Relaxed structures: Al3PAs2

One point defect at a time was put into Al3PAs2: P vacancy; Al vacancy (next to 4 As); As vacancy. The perfect cell has 30 atoms. Its lattice was held, and the atoms relaxed.

A neutral P vacancy in Al3PAs2 (I-4m2), 30-atom cell, spin-polarized, relaxed in LDA (GPAW):
{"group": "I-4", "cell": {"a": 8.812, "c": 16.68}, "sites": [["Al", "2b", 0, 0, 0.5], ["Al", "4e", 0, 0, 0.1693], ["Al", "8g", 0.0953, 0.3124, 0.3182], ["Al", "8g", 0.0986, 0.2988, 0.6697], ["Al", "8g", 0.1039, 0.2997, 0.9995], ["As", "4f", 0, 0.5, 0.5848], ["As", "8g", 0.0942, 0.7961, 0.4117], ["As", "8g", 0.0977, 0.7937, 0.0873], ["P", "8g", 0.1011, 0.7997, 0.7513]]}

A neutral Al vacancy (next to 4 As) in Al3PAs2 (I-4m2), 30-atom cell, relaxed in r2SCAN (VASP):
{"group": "I-4", "cell": {"a": 8.87, "c": 16.806}, "sites": [["Al", "4f", 0, 0.5, 0.5803], ["Al", "8g", 0.0977, 0.7972, 0.0797], ["Al", "8g", 0.0982, 0.7969, 0.4197], ["Al", "8g", 0.1122, 0.8038, 0.7507], ["As", "4e", 0, 0, 0.3348], ["As", "8g", 0.091, 0.3185, 0.1665], ["As", "8g", 0.0959, 0.2961, 0.8348], ["P", "2a", 0, 0, 0], ["P", "8g", 0.1014, 0.299, 0.5015]]}

A neutral Al vacancy (next to 4 As) in Al3PAs2 (I-4m2), 30-atom cell, relaxed in LDA (GPAW):
{"group": "I-4", "cell": {"a": 8.812, "c": 16.68}, "sites": [["Al", "4f", 0, 0.5, 0.5806], ["Al", "8g", 0.0948, 0.7961, 0.0805], ["Al", "8g", 0.098, 0.7948, 0.4191], ["Al", "8g", 0.116, 0.8047, 0.7511], ["As", "4e", 0, 0, 0.3345], ["As", "8g", 0.0862, 0.3299, 0.1703], ["As", "8g", 0.0946, 0.2942, 0.8345], ["P", "2a", 0, 0, 0], ["P", "8g", 0.1025, 0.299, 0.5018]]}
